Relaxed structures: Y2PTe

The amount of As in Y2PTe was varied, by putting it in place of one P atom in cells of 52, 28 and 16 atoms. In each cell the atoms and the lattice relaxed.

Y2PTe (R-3m), relaxed in LDA (Quantum ESPRESSO):
{"group": "R-3m", "cell": {"a": 4.036, "c": 20.679}, "sites": [["P", "3a", 0, 0, 0], ["Te", "3b", 0, 0, 0.5], ["Y", "6c", 0, 0, 0.2626]]}

Y2PTe (R-3m), relaxed in HSE06 (our DFT code):
{"group": "R-3m", "cell": {"a": 4.107, "c": 21.068}, "sites": [["P", "3a", 0, 0, 0], ["Te", "3b", 0, 0, 0.5], ["Y", "6c", 0, 0, 0.2631]]}

As substituting for P in Y2PTe (R-3m), 7.69% As, relaxed in r2SCAN (our DFT code):
{"group": "R-3", "cell": {"a": 14.899, "c": 21.128}, "sites": [["As", "3a", 0, 0, 0], ["P", "18f", 0.0253, 0.5896, 0.6666], ["P", "18f", 0.0514, 0.1795, 0.3331], ["Te", "3b", 0, 0, 0.5], ["Te", "18f", 0.0272, 0.5909, 0.1663], ["Te", "18f", 0.0512, 0.1795, 0.8336], ["Y", "6c", 0, 0, 0.263], ["Y", "18f", 0.0257, 0.5894, 0.9299], ["Y", "18f", 0.0264, 0.5903, 0.4035], ["Y", "18f", 0.0512, 0.1788, 0.5969], ["Y", "18f", 0.0524, 0.1835, 0.0713]]}

As substituting for P in Y2PTe (R-3m), 7.69% As, relaxed in PBEsol (our DFT code):
{"group": "R-3", "cell": {"a": 14.689, "c": 20.869}, "sites": [["As", "3a", 0, 0, 0], ["P", "18f", 0.0252, 0.4356, 0.6666], ["P", "18f", 0.0514, 0.8719, 0.3331], ["Te", "3b", 0, 0, 0.5], ["Te", "18f", 0.0274, 0.4364, 0.1662], ["Te", "18f", 0.0512, 0.8717, 0.8336], ["Y", "6c", 0, 0, 0.2626], ["Y", "18f", 0.0257, 0.4363, 0.9295], ["Y", "18f", 0.0263, 0.4361, 0.4039], ["Y", "18f", 0.0513, 0.8725, 0.5966], ["Y", "18f", 0.0524, 0.8688, 0.0716]]}

As substituting for P in Y2PTe (R-3m), 7.69% As, relaxed in HSE06 (our DFT code):
{"group": "R-3", "cell": {"a": 14.832, "c": 21.063}, "sites": [["As", "3a", 0, 0, 0], ["P", "18f", 0.0253, 0.4356, 0.6666], ["P", "18f", 0.0514, 0.8719, 0.3331], ["Te", "3b", 0, 0, 0.5], ["Te", "18f", 0.0273, 0.4364, 0.1663], ["Te", "18f", 0.0512, 0.8716, 0.8336], ["Y", "6c", 0, 0, 0.263], ["Y", "18f", 0.0257, 0.4364, 0.9299], ["Y", "18f", 0.0265, 0.4361, 0.4036], ["Y", "18f", 0.0512, 0.8726, 0.5969], ["Y", "18f", 0.0524, 0.8687, 0.0714]]}

As substituting for P in Y2PTe (R-3m), 14.3% As, relaxed in r2SCAN (our DFT code):
{"group": "R-3", "cell": {"a": 10.944, "c": 21.14}, "sites": [["As", "3a", 0, 0, 0], ["P", "18f", 0.0472, 0.8096, 0.6667], ["Te", "3b", 0, 0, 0.5], ["Te", "18f", 0.0489, 0.8112, 0.166], ["Y", "6c", 0, 0, 0.2633], ["Y", "18f", 0.0479, 0.8101, 0.4035], ["Y", "18f", 0.049, 0.8052, 0.929]]}

As substituting for P in Y2PTe (R-3m), 14.3% As, relaxed in PBEsol (our DFT code):
{"group": "R-3", "cell": {"a": 10.788, "c": 20.887}, "sites": [["As", "3a", 0, 0, 0], ["P", "18f", 0.047, 0.8095, 0.6667], ["Te", "3b", 0, 0, 0.5], ["Te", "18f", 0.0491, 0.8115, 0.166], ["Y", "6c", 0, 0, 0.263], ["Y", "18f", 0.0477, 0.8098, 0.4039], ["Y", "18f", 0.0492, 0.8052, 0.9286]]}

As substituting for P in Y2PTe (R-3m), 14.3% As, relaxed in HSE06 (our DFT code):
{"group": "R-3", "cell": {"a": 10.895, "c": 21.075}, "sites": [["As", "3a", 0, 0, 0], ["P", "18f", 0.0472, 0.8095, 0.6667], ["Te", "3b", 0, 0, 0.5], ["Te", "18f", 0.049, 0.8113, 0.166], ["Y", "6c", 0, 0, 0.2633], ["Y", "18f", 0.0479, 0.8101, 0.4035], ["Y", "18f", 0.049, 0.805, 0.9289]]}

As substituting for P in Y2PTe (R-3m), 25% As, relaxed in r2SCAN (our DFT code):
{"group": "R-3m", "cell": {"a": 8.29, "c": 21.151}, "sites": [["As", "3a", 0, 0, 0], ["P", "9e", 0, 0.5, 0], ["Te", "3b", 0, 0, 0.5], ["Te", "9d", 0, 0.5, 0.5], ["Y", "6c", 0, 0, 0.2633], ["Y", "18h", 0.0053, 0.5027, 0.2625]]}

As substituting for P in Y2PTe (R-3m), 25% As, relaxed in PBEsol (our DFT code):
{"group": "R-3m", "cell": {"a": 8.171, "c": 20.902}, "sites": [["As", "3a", 0, 0, 0], ["P", "9e", 0, 0.5, 0], ["Te", "3b", 0, 0, 0.5], ["Te", "9d", 0, 0.5, 0.5], ["Y", "6c", 0, 0, 0.263], ["Y", "18h", 0.0053, 0.5027, 0.2622]]}

As substituting for P in Y2PTe (R-3m), 25% As, relaxed in LDA (Quantum ESPRESSO):
{"group": "R-3m", "cell": {"a": 8.111, "c": 20.686}, "sites": [["As", "3a", 0, 0, 0], ["P", "9e", 0, 0.5, 0], ["Te", "3b", 0, 0, 0.5], ["Te", "9d", 0, 0.5, 0.5], ["Y", "6c", 0, 0, 0.2627], ["Y", "18h", 0.0052, 0.5026, 0.2618]]}

As substituting for P in Y2PTe (R-3m), 25% As, relaxed in HSE06 (our DFT code):
{"group": "R-3m", "cell": {"a": 8.255, "c": 21.079}, "sites": [["As", "3a", 0, 0, 0], ["P", "9e", 0, 0.5, 0], ["Te", "3b", 0, 0, 0.5], ["Te", "9d", 0, 0.5, 0.5], ["Y", "6c", 0, 0, 0.2633], ["Y", "18h", 0.0055, 0.5027, 0.2624]]}
